Relaxed structures: MgSiN2

In MgSiN2 at 2.5 GPa, every Mg atom was replaced by Be, Cu or Hg. Each began in the structure of MgSiN2, and the atoms and the lattice relaxed at 2.5 GPa within its symmetry.

BeSiN2 (I-42d), at 2.5 GPa, relaxed in PBE (VASP):
{"group": "I-42d", "cell": {"a": 4.058, "c": 8.141}, "sites": [["Be", "4a", 0, 0, 0], ["N", "8d", 0.2461, 0.75, 0.625], ["Si", "4b", 0, 0, 0.5]]}

CuSiN2 (I-42d), at 2.5 GPa, spin-polarized, relaxed in PBE (VASP):
{"group": "I-42d", "cell": {"a": 4.46, "c": 8.166}, "sites": [["Cu", "4a", 0, 0, 0], ["N", "8d", 0.1961, 0.75, 0.625], ["Si", "4b", 0, 0, 0.5]]}

HgSiN2 (I-42d), at 2.5 GPa, relaxed in PBE (VASP):
{"group": "I-42d", "cell": {"a": 4.862, "c": 8.353}, "sites": [["Hg", "4a", 0, 0, 0], ["N", "8d", 0.1466, 0.75, 0.625], ["Si", "4b", 0, 0, 0.5]]}
